Relaxed structures: ScInN2

A uniaxial stress strained ScInN2 along [0001]. Positive strain is tensile. Indices refer to the conventional cell of the ordered crystal (R-3m). On the cubic axes of the simpler crystal in which In and Sc aren't told apart, [0001] is of the type <111>. The atoms and the rest of the lattice relaxed, so that the only stress is the imposed one.

ScInN2 (R-3m), -0.8% uniaxial strain along [0001], relaxed in PBEsol (VASP):
{"group": "R-3m", "cell": {"a": 3.257, "c": 15.444}, "sites": [["In", "3b", 0, 0, 0.5], ["N", "6c", 0, 0, 0.2543], ["Sc", "3a", 0, 0, 0]]}

ScInN2 (R-3m), +0.8% uniaxial strain along [0001], relaxed in PBEsol (VASP):
{"group": "R-3m", "cell": {"a": 3.247, "c": 15.693}, "sites": [["In", "3b", 0, 0, 0.5], ["N", "6c", 0, 0, 0.2543], ["Sc", "3a", 0, 0, 0]]}

ScInN2 (R-3m), +1.6% uniaxial strain along [0001], relaxed in PBEsol (VASP):
{"group": "R-3m", "cell": {"a": 3.242, "c": 15.818}, "sites": [["In", "3b", 0, 0, 0.5], ["N", "6c", 0, 0, 0.2543], ["Sc", "3a", 0, 0, 0]]}

ScInN2 (R-3m), +1.6% uniaxial strain along [0001], other dimensions held, relaxed in PBEsol (VASP):
{"group": "R-3m", "cell": {"a": 3.252, "c": 15.818}, "sites": [["In", "3b", 0, 0, 0.5], ["N", "6c", 0, 0, 0.2543], ["Sc", "3a", 0, 0, 0]]}
